Relaxed structures: MoSn2

One point defect at a time was put into MoSn2: Sn vacancy; Mo vacancy. The perfect cell has 27 atoms. Its lattice was held, and the atoms relaxed.

A neutral Sn vacancy in MoSn2 (P6222), 27-atom cell, spin-polarized, relaxed in LDA:
{"group": "C2", "cell": {"a": 15.425, "b": 8.906, "c": 8.973, "beta": 124.96}, "sites": [["Mo", "2a", 0, 0.5391, 0], ["Mo", "4c", 0.0351, 0.8027, 0.3561], ["Mo", "4c", 0.1416, 0.304, 0.6691], ["Mo", "4c", 0.1704, 0.0624, 0.9978], ["Mo", "4c", 0.1927, 0.3077, 0.3294], ["Sn", "2a", 0, 0.2077, 0], ["Sn", "4c", 0.0252, 0.1391, 0.3337], ["Sn", "4c", 0.0312, 0.4706, 0.3392], ["Sn", "4c", 0.141, 0.7464, 0.9968], ["Sn", "4c", 0.1419, 0.9739, 0.6711], ["Sn", "4c", 0.1437, 0.6384, 0.6799], ["Sn", "4c", 0.1675, 0.3879, 0.996], ["Sn", "4c", 0.1735, 0.9647, 0.2968], ["Sn", "4c", 0.1965, 0.6357, 0.3471]]}

A neutral Mo vacancy in MoSn2 (P6222), 27-atom cell, relaxed in LDA:
{"group": "C2", "cell": {"a": 15.425, "b": 8.906, "c": 8.973, "beta": 124.96}, "sites": [["Mo", "4c", 0.0311, 0.251, 0.8338], ["Mo", "4c", 0.1368, 0.75, 0.1604], ["Mo", "4c", 0.1671, 0.5002, 0.4992], ["Mo", "4c", 0.1916, 0.7488, 0.8341], ["Sn", "2b", 0, 0.3315, 0.5], ["Sn", "2b", 0, 0.6683, 0.5], ["Sn", "4c", 0.0265, 0.5845, 0.8333], ["Sn", "4c", 0.0296, 0.9157, 0.8257], ["Sn", "4c", 0.1377, 0.4151, 0.1653], ["Sn", "4c", 0.1384, 0.0821, 0.1638], ["Sn", "4c", 0.1672, 0.1687, 0.4985], ["Sn", "4c", 0.168, 0.8312, 0.5012], ["Sn", "4c", 0.1892, 0.0858, 0.8283], ["Sn", "4c", 0.1962, 0.4169, 0.8352]]}
